Relaxed structures: InSnTe2

In InSnTe2, every In atom was replaced by Al or Ga. Each began in the structure of InSnTe2, and the atoms and the lattice relaxed within its symmetry.

InSnTe2 (P4/mmm), relaxed in LAK (VASP):
{"group": "P4/mmm", "cell": {"a": 4.578, "c": 6.479}, "sites": [["In", "1a", 0, 0, 0], ["Sn", "1d", 0.5, 0.5, 0.5], ["Te", "1b", 0, 0, 0.5], ["Te", "1c", 0.5, 0.5, 0]]}

InSnTe2 (P4/mmm), relaxed in vdW-DF-cx (SIESTA):
{"group": "P4/mmm", "cell": {"a": 4.458, "c": 6.324}, "sites": [["In", "1a", 0, 0, 0], ["Sn", "1d", 0.5, 0.5, 0.5], ["Te", "1b", 0, 0, 0.5], ["Te", "1c", 0.5, 0.5, 0]]}

AlSnTe2 (P4/mmm), relaxed in r2SCAN (VASP):
{"group": "P4/mmm", "cell": {"a": 4.35, "c": 6.102}, "sites": [["Al", "1a", 0, 0, 0], ["Sn", "1d", 0.5, 0.5, 0.5], ["Te", "1b", 0, 0, 0.5], ["Te", "1c", 0.5, 0.5, 0]]}

AlSnTe2 (P4/mmm), relaxed in PBEsol (VASP):
{"group": "P4/mmm", "cell": {"a": 4.297, "c": 6.047}, "sites": [["Al", "1a", 0, 0, 0], ["Sn", "1d", 0.5, 0.5, 0.5], ["Te", "1b", 0, 0, 0.5], ["Te", "1c", 0.5, 0.5, 0]]}

AlSnTe2 (P4/mmm), relaxed in LAK (VASP):
{"group": "P4/mmm", "cell": {"a": 4.437, "c": 6.213}, "sites": [["Al", "1a", 0, 0, 0], ["Sn", "1d", 0.5, 0.5, 0.5], ["Te", "1b", 0, 0, 0.5], ["Te", "1c", 0.5, 0.5, 0]]}

GaSnTe2 (P4/mmm), relaxed in PBEsol (VASP):
{"group": "P4/mmm", "cell": {"a": 4.29, "c": 6.077}, "sites": [["Ga", "1a", 0, 0, 0], ["Sn", "1d", 0.5, 0.5, 0.5], ["Te", "1b", 0, 0, 0.5], ["Te", "1c", 0.5, 0.5, 0]]}

GaSnTe2 (P4/mmm), relaxed in LAK (VASP):
{"group": "P4/mmm", "cell": {"a": 4.416, "c": 6.464}, "sites": [["Ga", "1a", 0, 0, 0], ["Sn", "1d", 0.5, 0.5, 0.5], ["Te", "1b", 0, 0, 0.5], ["Te", "1c", 0.5, 0.5, 0]]}

GaSnTe2 (P4/mmm), relaxed in vdW-DF-cx (SIESTA):
{"group": "P4/mmm", "cell": {"a": 4.359, "c": 6.184}, "sites": [["Ga", "1a", 0, 0, 0], ["Sn", "1d", 0.5, 0.5, 0.5], ["Te", "1b", 0, 0, 0.5], ["Te", "1c", 0.5, 0.5, 0]]}

AlSnTe2 (P4/mmm), held on the lattice of InSnTe2, relaxed in r2SCAN (VASP):
{"group": "P4/mmm", "cell": {"a": 4.466, "c": 6.282}, "sites": [["Al", "1a", 0, 0, 0], ["Sn", "1d", 0.5, 0.5, 0.5], ["Te", "1b", 0, 0, 0.5], ["Te", "1c", 0.5, 0.5, 0]]}

AlSnTe2 (P4/mmm), held on the lattice of InSnTe2, relaxed in PBEsol (VASP):
{"group": "P4/mmm", "cell": {"a": 4.408, "c": 6.217}, "sites": [["Al", "1a", 0, 0, 0], ["Sn", "1d", 0.5, 0.5, 0.5], ["Te", "1b", 0, 0, 0.5], ["Te", "1c", 0.5, 0.5, 0]]}

AlSnTe2 (P4/mmm), held on the lattice of InSnTe2, relaxed in LAK (VASP):
{"group": "P4/mmm", "cell": {"a": 4.578, "c": 6.478}, "sites": [["Al", "1a", 0, 0, 0], ["Sn", "1d", 0.5, 0.5, 0.5], ["Te", "1b", 0, 0, 0.5], ["Te", "1c", 0.5, 0.5, 0]]}
